Tetragonal Zn4Te3Se from first principles

This crystal was built from CoTe (P4/nmm) by replacing Co by Zn, then replacing 25% of the Te by Se in an ordered pattern.

We optimised the atoms and lattice with plane-wave r2SCAN+rVV10 in our DFT code, keeping the symmetry. We then ran the hybrid HSE06 (VASP) on the result. For comparison we relaxed it with rVV10 (our DFT code) and r2SCAN+rVV10+SOC (our DFT code).

Computing times, on virtual CPUs of a shared AMD EPYC server
Method | k-points | One run
r2SCAN+rVV10 (our DFT code) | 5×5×5 | 47 s on 1 CPU
rVV10 (our DFT code) | 5×5×5 | 30 s on 1 CPU
r2SCAN+rVV10+SOC (our DFT code) | 5×5×5 | 2.1 min on 2 CPUs
TASK (GPAW) | 5×5×5 | not given
HSE06 (VASP) | 3×3×3 | not given
One run is the wall time to compute the 8-atom cell from scratch, at fixed geometry with those k-points, plus any analysis of its bands, orbitals and charges, which differs between methods.

data_Zn4Te3Se
_symmetry_space_group_name_H-M 'I4mm'
_symmetry_Int_Tables_number 107
_cell_length_a 5.929
_cell_length_b 5.929
_cell_length_c 12.019
_cell_angle_alpha 90
_cell_angle_beta 90
_cell_angle_gamma 90
loop_
_atom_site_label
_atom_site_fract_x
_atom_site_fract_y
_atom_site_fract_z
Zn1 0.253 0.253 0.2525
Se1 0 0 0.8726
Te1 0 0 0.3911
Te2 0 0.5 0.1132

Property | r2SCAN+rVV10 | HSE06 | rVV10 | r2SCAN+rVV10+SOC
Band gap (eV) | 1.14 | 1.69 | 0.44 | 0.89
Formation energy (eV/atom) | −0.445 | n/a | −0.333 | −0.438
Volume per atom (Å³) | 26.41 | n/a | 27.05 | 26.42
Bulk modulus (GPa) | 23 | n/a | 24 | n/a
Harmonic-mean electron mass (m_e) | 0.271 | n/a | 0.252 | 0.272
Harmonic-mean hole mass (m_e) | 0.32 | n/a | 0.26 | 0.29
Shear modulus (GPa) | 15 | n/a | 14 | n/a

In r2SCAN+rVV10 the gap is direct in this ordered cell; the valence edge is mainly Te p; the conduction edge is mainly Zn s.

At 0 K, rVV10 finds no imaginary vibration at the zone centre. Its r2SCAN+rVV10 energy of mixing from ZnTe and ZnSe in the P4/nmm structure is +6 meV/atom.